Relaxed structures: SnSiO4

Shear strain was applied to SnSiO4 between [100] and [010]. The strain is the decrease of the right angle between them, in hundredths of a radian. Indices refer to the conventional cell of the ordered crystal (Cmmm). On the tetragonal axes of the simpler crystal in which Si and Sn aren't told apart, [010] is of the type <110> and [100] is of the type <110>. Only the atoms relaxed in the strained cells.

SnSiO4 (Cmmm), +2.25% shear strain between [100] and [010], relaxed in PBEsol (VASP):
{"group": "P2/m", "cell": {"a": 4.444, "b": 2.956, "c": 4.545, "beta": 91.46}, "sites": [["O", "2m", 0.3184, 0, 0.6724], ["O", "2n", 0.2234, 0.5, 0.2155], ["Si", "1h", 0.5, 0.5, 0.5], ["Sn", "1a", 0, 0, 0]]}

SnSiO4 (Cmmm), +4.5% shear strain between [100] and [010], relaxed in PBEsol (VASP):
{"group": "P2/m", "cell": {"a": 4.394, "b": 2.956, "c": 4.596, "beta": 91.46}, "sites": [["O", "2m", 0.3139, 0, 0.6682], ["O", "2n", 0.2272, 0.5, 0.2121], ["Si", "1h", 0.5, 0.5, 0.5], ["Sn", "1a", 0, 0, 0]]}

SnSiO4 (Cmmm), +6.75% shear strain between [100] and [010], relaxed in PBEsol (VASP):
{"group": "P2/m", "cell": {"a": 4.343, "b": 2.956, "c": 4.646, "beta": 91.46}, "sites": [["O", "2m", 0.3098, 0, 0.6646], ["O", "2n", 0.2305, 0.5, 0.2093], ["Si", "1h", 0.5, 0.5, 0.5], ["Sn", "1a", 0, 0, 0]]}
